Crystal record: Ba2SI2 (Ibam)

Ba2SI2 was built from Ba2OI2 (Ibam) by replacing O by S.

The geometry is from PBE (GPAW, 800 eV cutoff) under symmetry constraints. Single-point runs followed with the hybrid HSE06@PBE (GPAW). Values from the machine-learned potential MACE-MPA-0+D3(BJ) follow a separate relaxation.

Computing times, on virtual CPUs of a shared server
Method | k-points | One run
PBE (GPAW) | 5×5×5 | 7.7 min on 8 CPUs
HSE06@PBE (GPAW) | 3×3×3 | 5.4 min on 8 CPUs
MACE-MPA-0+D3(BJ) | n/a | under 1 s on 1 CPU
One run is the wall time to compute the 10-atom cell from scratch, at fixed geometry with those k-points, plus any analysis of its bands, orbitals and charges, which differs between methods.

A machine-learned potential finds that this structure, once disturbed, distorts and gains at least 9 meV per atom. The HSE06@PBE k-mesh misses a band edge, which was reached by a step of 0.20 eV along the PBE bands. Spin-orbit coupling is left out of the properties listed below, though the crystal holds I. The formation energy's elemental references include the I2 molecule and the S8 molecule.

data_Ba2SI2
_symmetry_space_group_name_H-M 'Ibam'
_symmetry_Int_Tables_number 72
_cell_length_a 8.693
_cell_length_b 13.482
_cell_length_c 7.836
_cell_angle_alpha 90
_cell_angle_beta 90
_cell_angle_gamma 90
loop_
_atom_site_label
_atom_site_fract_x
_atom_site_fract_y
_atom_site_fract_z
S1 0 0.5 0.25
I1 0.3783 0.3538 0
Ba1 0.2899 0.0979 0

At 0 K, local-orbital PBE in the program CP2K finds a vibration that is very soft or unstable.

Property | Method and value
Band gap (eV) | PBE gives 2.73, HSE06@PBE gives 3.69
Formation energy (eV/atom) | PBE gives −1.955, MACE-MPA-0+D3(BJ) gives −2.094
Volume per atom (Å³) | PBE gives 45.92, MACE-MPA-0+D3(BJ) gives 43.46
Harmonic-mean electron mass (m_e) | PBE gives 0.610

In PBE the gap is nearly direct; the valence edge is mainly S p; the conduction edge is mainly Ba d. Local-orbital PBE in the program CP2K disagrees on the harmonic-mean electron mass, giving 0.341 m_e.